Relaxed structures: Sr2MoO4

A uniaxial stress strained Sr2MoO4 along [100]. Positive strain is tensile. Indices refer to the conventional cell of the ordered crystal (I4/mmm). The atoms and the rest of the lattice relaxed, so that the only stress is the imposed one.

Sr2MoO4 (I4/mmm), -2.4% uniaxial strain along [100], relaxed in PBEsol (VASP):
{"group": "Immm", "cell": {"a": 3.786, "b": 3.895, "c": 12.931}, "sites": [["Mo", "2a", 0, 0, 0], ["O", "2b", 0, 0.5, 0.5], ["O", "2d", 0, 0.5, 0], ["O", "4i", 0, 0, 0.1633], ["Sr", "4i", 0, 0, 0.3503]]}

Sr2MoO4 (I4/mmm), -1.2% uniaxial strain along [100], relaxed in PBEsol (VASP):
{"group": "Immm", "cell": {"a": 3.832, "b": 3.887, "c": 12.888}, "sites": [["Mo", "2a", 0, 0, 0], ["O", "2b", 0, 0.5, 0.5], ["O", "2d", 0, 0.5, 0], ["O", "4i", 0, 0, 0.1634], ["Sr", "4i", 0, 0, 0.3507]]}

Sr2MoO4 (I4/mmm), +1.2% uniaxial strain along [100], relaxed in PBEsol (VASP):
{"group": "Immm", "cell": {"a": 3.872, "b": 3.925, "c": 12.799}, "sites": [["Mo", "2a", 0, 0, 0], ["O", "2b", 0, 0.5, 0.5], ["O", "2d", 0, 0.5, 0], ["O", "4i", 0, 0, 0.1635], ["Sr", "4i", 0, 0, 0.3514]]}

Sr2MoO4 (I4/mmm), +2.4% uniaxial strain along [100], relaxed in PBEsol (VASP):
{"group": "Immm", "cell": {"a": 3.866, "b": 3.972, "c": 12.745}, "sites": [["Mo", "2a", 0, 0, 0], ["O", "2b", 0, 0.5, 0.5], ["O", "2d", 0, 0.5, 0], ["O", "4i", 0, 0, 0.1635], ["Sr", "4i", 0, 0, 0.352]]}

Sr2MoO4 (I4/mmm), +2.4% uniaxial strain along [100], other dimensions held, relaxed in PBEsol (VASP):
{"group": "Immm", "cell": {"a": 3.879, "b": 3.972, "c": 12.847}, "sites": [["Mo", "2a", 0, 0, 0], ["O", "2b", 0, 0.5, 0.5], ["O", "2d", 0, 0.5, 0], ["O", "4i", 0, 0, 0.163], ["Sr", "4i", 0, 0, 0.3517]]}
